Relaxed structures: ZrTaMo2S8

In ZrTaMo2S8, one S atom in 32 (site 1 of 4) was replaced by As or Se. All runs used one cell of 48 atoms, in which the atoms and the lattice relaxed.

ZrTaMo2S8 (P-6m2), relaxed in r2SCAN+D3(BJ) (VASP):
{"group": "P-6m2", "cell": {"a": 3.302, "c": 24.564}, "sites": [["Mo", "2h", "1/3", "2/3", 0.2514], ["S", "2g", 0, 0, 0.1899], ["S", "2g", 0, 0, 0.313], ["S", "2h", "1/3", "2/3", 0.0666], ["S", "2h", "1/3", "2/3", 0.4366], ["Ta", "1b", 0, 0, 0.5], ["Zr", "1a", 0, 0, 0]]}

ZrTaMo2S8 (P-6m2), relaxed in rev-vdW-DF2 (VASP):
{"group": "P-6m2", "cell": {"a": 3.298, "c": 24.509}, "sites": [["Mo", "2h", "1/3", "2/3", 0.2514], ["S", "2g", 0, 0, 0.1891], ["S", "2g", 0, 0, 0.3136], ["S", "2h", "1/3", "2/3", 0.0674], ["S", "2h", "1/3", "2/3", 0.4357], ["Ta", "1b", 0, 0, 0.5], ["Zr", "1a", 0, 0, 0]]}

As substituting for S (site 1 of 4) in ZrTaMo2S8 (P-6m2), 1 in 32, relaxed in r2SCAN+D3(BJ) (VASP):
{"group": "P3m1", "cell": {"a": 6.585, "c": 24.719}, "sites": [["As", "1a", 0, 0, 0.9253], ["Mo", "1a", 0, 0, 0.2525], ["Mo", "1a", 0, 0, 0.7469], ["Mo", "3d", 0, 0.5, 0.2525], ["Mo", "3d", 0.0001, 0.5, 0.747], ["S", "1a", 0, 0, 0.0705], ["S", "1a", 0, 0, 0.4365], ["S", "1a", 0, 0, 0.563], ["S", "1b", "1/3", "2/3", 0.1913], ["S", "1b", "1/3", "2/3", 0.3138], ["S", "1b", "1/3", "2/3", 0.6857], ["S", "1b", "1/3", "2/3", 0.8083], ["S", "3d", 0.0086, 0.5043, 0.0677], ["S", "3d", 0.3332, 0.1666, 0.8082], ["S", "3d", 0.3333, 0.1667, 0.1912], ["S", "3d", 0.3333, 0.1667, 0.3138], ["S", "3d", 0.3334, 0.1667, 0.6857], ["S", "3d", 0.5001, 0.0001, 0.5629], ["S", "3d", 0.5001, 0.0001, 0.4366], ["S", "3d", 0.5039, 0.0077, 0.9337], ["Ta", "1b", "1/3", "2/3", 0.4997], ["Ta", "3d", 0.3328, 0.1664, 0.4997], ["Zr", "1b", "1/3", "2/3", 0.9932], ["Zr", "3d", 0.3336, 0.1668, 0.0055]]}

As substituting for S (site 1 of 4) in ZrTaMo2S8 (P-6m2), 1 in 32, relaxed in rev-vdW-DF2 (VASP):
{"group": "P3m1", "cell": {"a": 6.563, "c": 24.754}, "sites": [["As", "1a", 0, 0, 0.9223], ["Mo", "1a", 0, 0, 0.2529], ["Mo", "1a", 0, 0, 0.7461], ["Mo", "3d", 0, 0.5, 0.2529], ["Mo", "3d", 0.0002, 0.5001, 0.7462], ["S", "1a", 0, 0, 0.0715], ["S", "1a", 0, 0, 0.4357], ["S", "1a", 0, 0, 0.5635], ["S", "1b", "1/3", "2/3", 0.1912], ["S", "1b", "1/3", "2/3", 0.3148], ["S", "1b", "1/3", "2/3", 0.6843], ["S", "1b", "1/3", "2/3", 0.8082], ["S", "3d", 0.0079, 0.5039, 0.0694], ["S", "3d", 0.3332, 0.1666, 0.1911], ["S", "3d", 0.3334, 0.1667, 0.808], ["S", "3d", 0.3334, 0.1667, 0.3148], ["S", "3d", 0.3334, 0.1667, 0.6843], ["S", "3d", 0.5, 0, 0.5634], ["S", "3d", 0.5, 0, 0.4357], ["S", "3d", 0.5032, 0.0064, 0.9333], ["Ta", "1b", "1/3", "2/3", 0.4996], ["Ta", "3d", 0.3333, 0.1666, 0.4996], ["Zr", "1b", "1/3", "2/3", 0.9948], ["Zr", "3d", 0.335, 0.1675, 0.0065]]}

Se substituting for S (site 1 of 4) in ZrTaMo2S8 (P-6m2), 1 in 32, relaxed in r2SCAN+D3(BJ) (VASP):
{"group": "P3m1", "cell": {"a": 6.609, "c": 24.634}, "sites": [["Mo", "1a", 0, 0, 0.252], ["Mo", "1a", 0, 0, 0.7475], ["Mo", "3d", 0, 0.5, 0.252], ["Mo", "3d", 0.0001, 0.5, 0.7475], ["S", "1a", 0, 0, 0.0691], ["S", "1a", 0, 0, 0.4365], ["S", "1a", 0, 0, 0.563], ["S", "1b", "1/3", "2/3", 0.1907], ["S", "1b", "1/3", "2/3", 0.3134], ["S", "1b", "1/3", "2/3", 0.6861], ["S", "1b", "1/3", "2/3", 0.8089], ["S", "3d", 0.0087, 0.5043, 0.067], ["S", "3d", 0.3332, 0.1666, 0.1907], ["S", "3d", 0.3333, 0.1666, 0.6861], ["S", "3d", 0.3334, 0.1667, 0.3134], ["S", "3d", 0.3337, 0.1668, 0.8088], ["S", "3d", 0.5, 0.0001, 0.4366], ["S", "3d", 0.5, 0.0001, 0.563], ["S", "3d", 0.5048, 0.0095, 0.9342], ["Se", "1a", 0, 0, 0.9303], ["Ta", "1b", "1/3", "2/3", 0.4998], ["Ta", "3d", 0.3331, 0.1666, 0.4998], ["Zr", "1b", "1/3", "2/3", 0.993], ["Zr", "3d", 0.3345, 0.1673, 0.0042]]}

Se substituting for S (site 1 of 4) in ZrTaMo2S8 (P-6m2), 1 in 32, relaxed in rev-vdW-DF2 (VASP):
{"group": "P3m1", "cell": {"a": 6.599, "c": 24.596}, "sites": [["Mo", "1a", 0, 0, 0.252], ["Mo", "1a", 0, 0, 0.7475], ["Mo", "3d", 0, 0.5, 0.252], ["Mo", "3d", 0.0001, 0.5, 0.7475], ["S", "1a", 0, 0, 0.0702], ["S", "1a", 0, 0, 0.4357], ["S", "1a", 0, 0, 0.5638], ["S", "1b", "1/3", "2/3", 0.19], ["S", "1b", "1/3", "2/3", 0.3141], ["S", "1b", "1/3", "2/3", 0.6854], ["S", "1b", "1/3", "2/3", 0.8096], ["S", "3d", 0.0095, 0.5047, 0.0678], ["S", "3d", 0.3332, 0.1666, 0.19], ["S", "3d", 0.3332, 0.1666, 0.6854], ["S", "3d", 0.3334, 0.1667, 0.314], ["S", "3d", 0.3337, 0.1669, 0.8095], ["S", "3d", 0.5, 0, 0.5638], ["S", "3d", 0.5, 0, 0.4357], ["S", "3d", 0.5054, 0.0108, 0.9333], ["Se", "1a", 0, 0, 0.9295], ["Ta", "1b", "1/3", "2/3", 0.4998], ["Ta", "3d", 0.3333, 0.1667, 0.4998], ["Zr", "1b", "1/3", "2/3", 0.992], ["Zr", "3d", 0.3344, 0.1672, 0.0047]]}
